Relaxed structures: ScNiSn

In ScNiSn, every Ni atom was replaced by Pd, Ir or Pt. Each began in the structure of ScNiSn, and the atoms and the lattice relaxed within its symmetry.

ScNiSn (F-43m), relaxed in LDA (Quantum ESPRESSO):
{"group": "F-43m", "cell": {"a": 6.019}, "sites": [["Ni", "4c", 0.25, 0.25, 0.25], ["Sc", "4a", 0, 0, 0], ["Sn", "4b", 0, 0, 0.5]]}

ScNiSn (F-43m), relaxed in mBEEF (VASP):
{"group": "F-43m", "cell": {"a": 6.122}, "sites": [["Ni", "4c", 0.25, 0.25, 0.25], ["Sc", "4a", 0, 0, 0], ["Sn", "4b", 0, 0, 0.5]]}

ScNiSn (F-43m), relaxed in MS2 (VASP):
{"group": "F-43m", "cell": {"a": 6.113}, "sites": [["Ni", "4c", 0.25, 0.25, 0.25], ["Sc", "4a", 0, 0, 0], ["Sn", "4b", 0, 0, 0.5]]}

ScPdSn (F-43m), relaxed in PBEsol (VASP):
{"group": "F-43m", "cell": {"a": 6.327}, "sites": [["Pd", "4c", 0.25, 0.25, 0.25], ["Sc", "4a", 0, 0, 0], ["Sn", "4b", 0, 0, 0.5]]}

ScPdSn (F-43m), relaxed in LDA (Quantum ESPRESSO):
{"group": "F-43m", "cell": {"a": 6.26}, "sites": [["Pd", "4c", 0.25, 0.25, 0.25], ["Sc", "4a", 0, 0, 0], ["Sn", "4b", 0, 0, 0.5]]}

ScPdSn (F-43m), relaxed in mBEEF (VASP):
{"group": "F-43m", "cell": {"a": 6.362}, "sites": [["Pd", "4c", 0.25, 0.25, 0.25], ["Sc", "4a", 0, 0, 0], ["Sn", "4b", 0, 0, 0.5]]}

ScPdSn (F-43m), relaxed in MS2 (VASP):
{"group": "F-43m", "cell": {"a": 6.352}, "sites": [["Pd", "4c", 0.25, 0.25, 0.25], ["Sc", "4a", 0, 0, 0], ["Sn", "4b", 0, 0, 0.5]]}

ScIrSn (F-43m), relaxed in PBEsol (VASP):
{"group": "F-43m", "cell": {"a": 6.304}, "sites": [["Ir", "4c", 0.25, 0.25, 0.25], ["Sc", "4a", 0, 0, 0], ["Sn", "4b", 0, 0, 0.5]]}

ScIrSn (F-43m), relaxed in LDA (Quantum ESPRESSO):
{"group": "F-43m", "cell": {"a": 6.244}, "sites": [["Ir", "4c", 0.25, 0.25, 0.25], ["Sc", "4a", 0, 0, 0], ["Sn", "4b", 0, 0, 0.5]]}

ScIrSn (F-43m), relaxed in mBEEF (VASP):
{"group": "F-43m", "cell": {"a": 6.316}, "sites": [["Ir", "4c", 0.25, 0.25, 0.25], ["Sc", "4a", 0, 0, 0], ["Sn", "4b", 0, 0, 0.5]]}

ScIrSn (F-43m), relaxed in MS2 (VASP):
{"group": "F-43m", "cell": {"a": 6.319}, "sites": [["Ir", "4c", 0.25, 0.25, 0.25], ["Sc", "4a", 0, 0, 0], ["Sn", "4b", 0, 0, 0.5]]}

ScPtSn (F-43m), relaxed in LDA (Quantum ESPRESSO):
{"group": "F-43m", "cell": {"a": 6.28}, "sites": [["Pt", "4c", 0.25, 0.25, 0.25], ["Sc", "4a", 0, 0, 0], ["Sn", "4b", 0, 0, 0.5]]}

ScPtSn (F-43m), relaxed in mBEEF (VASP):
{"group": "F-43m", "cell": {"a": 6.358}, "sites": [["Pt", "4c", 0.25, 0.25, 0.25], ["Sc", "4a", 0, 0, 0], ["Sn", "4b", 0, 0, 0.5]]}

ScPtSn (F-43m), relaxed in MS2 (VASP):
{"group": "F-43m", "cell": {"a": 6.356}, "sites": [["Pt", "4c", 0.25, 0.25, 0.25], ["Sc", "4a", 0, 0, 0], ["Sn", "4b", 0, 0, 0.5]]}

ScPdSn (F-43m), held on the lattice of ScNiSn, relaxed in r2SCAN (VASP):
{"group": "F-43m", "cell": {"a": 6.139}, "sites": [["Pd", "4c", 0.25, 0.25, 0.25], ["Sc", "4a", 0, 0, 0], ["Sn", "4b", 0, 0, 0.5]]}

ScPdSn (F-43m), held on the lattice of ScNiSn, relaxed in PBEsol (VASP):
{"group": "F-43m", "cell": {"a": 6.089}, "sites": [["Pd", "4c", 0.25, 0.25, 0.25], ["Sc", "4a", 0, 0, 0], ["Sn", "4b", 0, 0, 0.5]]}

ScPdSn (F-43m), held on the lattice of ScNiSn, relaxed in LDA (Quantum ESPRESSO):
{"group": "F-43m", "cell": {"a": 6.019}, "sites": [["Pd", "4c", 0.25, 0.25, 0.25], ["Sc", "4a", 0, 0, 0], ["Sn", "4b", 0, 0, 0.5]]}

ScPdSn (F-43m), held on the lattice of ScNiSn, relaxed in mBEEF (VASP):
{"group": "F-43m", "cell": {"a": 6.122}, "sites": [["Pd", "4c", 0.25, 0.25, 0.25], ["Sc", "4a", 0, 0, 0], ["Sn", "4b", 0, 0, 0.5]]}

ScPdSn (F-43m), held on the lattice of ScNiSn, relaxed in MS2 (VASP):
{"group": "F-43m", "cell": {"a": 6.113}, "sites": [["Pd", "4c", 0.25, 0.25, 0.25], ["Sc", "4a", 0, 0, 0], ["Sn", "4b", 0, 0, 0.5]]}
